Computed properties of V2Fe3S4 (Cm)

This crystal was modelled from V5S4 (I4/m) by replacing 60% of the V by Fe in an ordered pattern.

Method
VASP relaxed the cell in PBEsol, with PBE PAW potentials (S, V_sv, Fe), a 500 eV cutoff, Gaussian smearing of 0.1 eV. A copy was also relaxed with the machine-learned potential MACE-MPA-0.

Computing times, on virtual CPUs of a shared Intel Xeon server
Method | k-points | One run
PBEsol (VASP) | 11×11×11 | not given
r2SCAN (VASP) | 11×11×11 | not given
MS1 (VASP) | 11×11×11 | not given
MACE-MPA-0 | n/a | under 1 s on 1 CPU
PBEsol+DMFT (w2dynamics) | 12×12×12 | 27 min on 16 CPUs
One run is the wall time to compute the 9-atom cell from scratch, at fixed geometry with those k-points, plus any analysis of its bands, orbitals and charges, which differs between methods. DMFT's k-points and times are for primitive cells, which can have fewer atoms, and one run covers its bands and all the iterations of its loop.

The formation energy's elemental references include the S8 molecule. The spins were started parallel, and another order may lie lower.

Structure
{"space_group": "Cm (No. 8)", "abc_angstrom": [11.996, 3.228, 8.379], "angles": [90, 134.19, 90], "sites": [["S", "2a", 0.73, 0, 0.7824], ["S", "2a", 0.2653, 0, 0.2144], ["S", "2a", 0.9361, 0, 0.668], ["S", "2a", 0.0649, 0, 0.3387], ["V", "2a", 0.0016, 0, 0.9995], ["Fe", "2a", 0.6197, 0, 0.9084], ["V", "2a", 0.3833, 0, 0.0844], ["Fe", "2a", 0.7021, 0, 0.3224], ["Fe", "2a", 0.2968, 0, 0.6818]]}

Properties
Property | Method and value
Formation energy (eV/atom) | PBEsol gives −0.662, MACE-MPA-0 gives −0.510
Spin moment per atom (μB) | PBEsol gives 0.40
Volume per atom (Å³) | PBEsol gives 12.92, MACE-MPA-0 gives 13.89
Bulk modulus (GPa) | MACE-MPA-0 gives 53

It has no band gap in PBEsol, and the states at the Fermi level are mainly Fe d and V d. Dynamical mean-field theory (PBEsol+DMFT in w2dynamics; U = 6.6 eV and J = 0.82 eV on Fe d; U = 4.9 eV and J = 0.64 eV on V d; a static U of 3 eV on S p) describes the paramagnet at 600 K. Such results depend on U and J, and some true Mott insulators stay metals. The paramagnet is a metal whose quasiparticles are damped, so its mass enhancement is rough. It has a mass enhancement of 2.1 and unscreened d moments of up to 1.4 μB.

Stability
At 0 K, MACE-MPA-0 finds no imaginary vibration in a supercell of 18 atoms. Its PBEsol energy of mixing from V5S4 and Fe5S4 in the I4/m structure is +31 meV/atom.